Relaxed structures: Co2Si3

In Co2Si3, every Co atom was replaced by Ru or Ir. Each began in the structure of Co2Si3, and the atoms and the lattice relaxed within its symmetry.

Co2Si3 (P-3m1), relaxed in LDA (VASP):
{"group": "P-3m1", "cell": {"a": 3.79, "c": 4.594}, "sites": [["Co", "2d", "1/3", "2/3", 0.1566], ["Si", "1a", 0, 0, 0], ["Si", "2d", "1/3", "2/3", 0.6457]]}

Co2Si3 (P-3m1), relaxed in OFR2 (VASP):
{"group": "P-3m1", "cell": {"a": 3.804, "c": 4.614}, "sites": [["Co", "2d", "1/3", "2/3", 0.1572], ["Si", "1a", 0, 0, 0], ["Si", "2d", "1/3", "2/3", 0.6458]]}

Co2Si3 (P-3m1), relaxed in revTPSS (VASP):
{"group": "P-3m1", "cell": {"a": 3.803, "c": 4.609}, "sites": [["Co", "2d", "1/3", "2/3", 0.1554], ["Si", "1a", 0, 0, 0], ["Si", "2d", "1/3", "2/3", 0.6449]]}

Co2Si3 (P-3m1), relaxed in HSE06 (our DFT code):
{"group": "P-3m1", "cell": {"a": 3.786, "c": 4.589}, "sites": [["Co", "2d", "1/3", "2/3", 0.1563], ["Si", "1a", 0, 0, 0], ["Si", "2d", "1/3", "2/3", 0.6455]]}

Co2Si3 (P-3m1), relaxed in HSEsol (our DFT code):
{"group": "P-3m1", "cell": {"a": 3.763, "c": 4.56}, "sites": [["Co", "2d", "1/3", "2/3", 0.156], ["Si", "1a", 0, 0, 0], ["Si", "2d", "1/3", "2/3", 0.6459]]}

Ru2Si3 (P-3m1), unstable to distortion according to a learned potential, relaxed in LDA (VASP):
{"group": "P-3m1", "cell": {"a": 4.017, "c": 4.949}, "sites": [["Ru", "2d", "1/3", "2/3", 0.1571], ["Si", "1a", 0, 0, 0], ["Si", "2d", "1/3", "2/3", 0.6389]]}

Ru2Si3 (P-3m1), unstable to distortion according to a learned potential, relaxed in OFR2 (VASP):
{"group": "P-3m1", "cell": {"a": 4.019, "c": 4.987}, "sites": [["Ru", "2d", "1/3", "2/3", 0.1588], ["Si", "1a", 0, 0, 0], ["Si", "2d", "1/3", "2/3", 0.6378]]}

Ru2Si3 (P-3m1), unstable to distortion according to a learned potential, relaxed in revTPSS (VASP):
{"group": "P-3m1", "cell": {"a": 4.026, "c": 4.968}, "sites": [["Ru", "2d", "1/3", "2/3", 0.1569], ["Si", "1a", 0, 0, 0], ["Si", "2d", "1/3", "2/3", 0.6381]]}

Ru2Si3 (P-3m1), unstable to distortion according to a learned potential, relaxed in HSE06 (our DFT code):
{"group": "P-3m1", "cell": {"a": 3.998, "c": 4.974}, "sites": [["Ru", "2d", "1/3", "2/3", 0.1595], ["Si", "1a", 0, 0, 0], ["Si", "2d", "1/3", "2/3", 0.6376]]}

Ru2Si3 (P-3m1), unstable to distortion according to a learned potential, relaxed in HSEsol (our DFT code):
{"group": "P-3m1", "cell": {"a": 3.982, "c": 4.941}, "sites": [["Ru", "2d", "1/3", "2/3", 0.1589], ["Si", "1a", 0, 0, 0], ["Si", "2d", "1/3", "2/3", 0.6381]]}

Ir2Si3 (P-3m1), relaxed in r2SCAN (our DFT code):
{"group": "P-3m1", "cell": {"a": 4.026, "c": 5.156}, "sites": [["Ir", "2d", "1/3", "2/3", 0.1748], ["Si", "1a", 0, 0, 0], ["Si", "2d", "1/3", "2/3", 0.6383]]}

Ir2Si3 (P-3m1), relaxed in PBEsol (our DFT code):
{"group": "P-3m1", "cell": {"a": 4.028, "c": 5.138}, "sites": [["Ir", "2d", "1/3", "2/3", 0.1733], ["Si", "1a", 0, 0, 0], ["Si", "2d", "1/3", "2/3", 0.6396]]}

Ir2Si3 (P-3m1), relaxed in LDA (VASP):
{"group": "P-3m1", "cell": {"a": 4.019, "c": 5.137}, "sites": [["Ir", "2d", "1/3", "2/3", 0.1738], ["Si", "1a", 0, 0, 0], ["Si", "2d", "1/3", "2/3", 0.6396]]}

Ir2Si3 (P-3m1), relaxed in OFR2 (VASP):
{"group": "P-3m1", "cell": {"a": 4.024, "c": 5.169}, "sites": [["Ir", "2d", "1/3", "2/3", 0.1751], ["Si", "1a", 0, 0, 0], ["Si", "2d", "1/3", "2/3", 0.6384]]}

Ir2Si3 (P-3m1), relaxed in revTPSS (VASP):
{"group": "P-3m1", "cell": {"a": 4.028, "c": 5.124}, "sites": [["Ir", "2d", "1/3", "2/3", 0.1722], ["Si", "1a", 0, 0, 0], ["Si", "2d", "1/3", "2/3", 0.6398]]}

Ir2Si3 (P-3m1), relaxed in HSE06 (our DFT code):
{"group": "P-3m1", "cell": {"a": 4.009, "c": 5.156}, "sites": [["Ir", "2d", "1/3", "2/3", 0.1739], ["Si", "1a", 0, 0, 0], ["Si", "2d", "1/3", "2/3", 0.6372]]}

Ir2Si3 (P-3m1), relaxed in HSEsol (our DFT code):
{"group": "P-3m1", "cell": {"a": 3.994, "c": 5.117}, "sites": [["Ir", "2d", "1/3", "2/3", 0.1729], ["Si", "1a", 0, 0, 0], ["Si", "2d", "1/3", "2/3", 0.6378]]}

Ir2Si3 (P-3m1), held on the lattice of Co2Si3, relaxed in r2SCAN (our DFT code):
{"group": "P-3m1", "cell": {"a": 3.805, "c": 4.611}, "sites": [["Ir", "2d", "1/3", "2/3", 0.1686], ["Si", "1a", 0, 0, 0], ["Si", "2d", "1/3", "2/3", 0.6428]]}

Ir2Si3 (P-3m1), held on the lattice of Co2Si3, relaxed in PBEsol (our DFT code):
{"group": "P-3m1", "cell": {"a": 3.811, "c": 4.615}, "sites": [["Ir", "2d", "1/3", "2/3", 0.1679], ["Si", "1a", 0, 0, 0], ["Si", "2d", "1/3", "2/3", 0.6427]]}

Ir2Si3 (P-3m1), held on the lattice of Co2Si3, relaxed in LDA (VASP):
{"group": "P-3m1", "cell": {"a": 3.79, "c": 4.594}, "sites": [["Ir", "2d", "1/3", "2/3", 0.1684], ["Si", "1a", 0, 0, 0], ["Si", "2d", "1/3", "2/3", 0.6428]]}

Ir2Si3 (P-3m1), held on the lattice of Co2Si3, relaxed in OFR2 (VASP):
{"group": "P-3m1", "cell": {"a": 3.804, "c": 4.614}, "sites": [["Ir", "2d", "1/3", "2/3", 0.169], ["Si", "1a", 0, 0, 0], ["Si", "2d", "1/3", "2/3", 0.643]]}

Ir2Si3 (P-3m1), held on the lattice of Co2Si3, relaxed in revTPSS (VASP):
{"group": "P-3m1", "cell": {"a": 3.803, "c": 4.609}, "sites": [["Ir", "2d", "1/3", "2/3", 0.1674], ["Si", "1a", 0, 0, 0], ["Si", "2d", "1/3", "2/3", 0.6424]]}

Ir2Si3 (P-3m1), held on the lattice of Co2Si3, relaxed in HSE06 (our DFT code):
{"group": "P-3m1", "cell": {"a": 3.786, "c": 4.589}, "sites": [["Ir", "2d", "1/3", "2/3", 0.1676], ["Si", "1a", 0, 0, 0], ["Si", "2d", "1/3", "2/3", 0.642]]}

Ir2Si3 (P-3m1), held on the lattice of Co2Si3, relaxed in HSEsol (our DFT code):
{"group": "P-3m1", "cell": {"a": 3.764, "c": 4.56}, "sites": [["Ir", "2d", "1/3", "2/3", 0.1673], ["Si", "1a", 0, 0, 0], ["Si", "2d", "1/3", "2/3", 0.642]]}
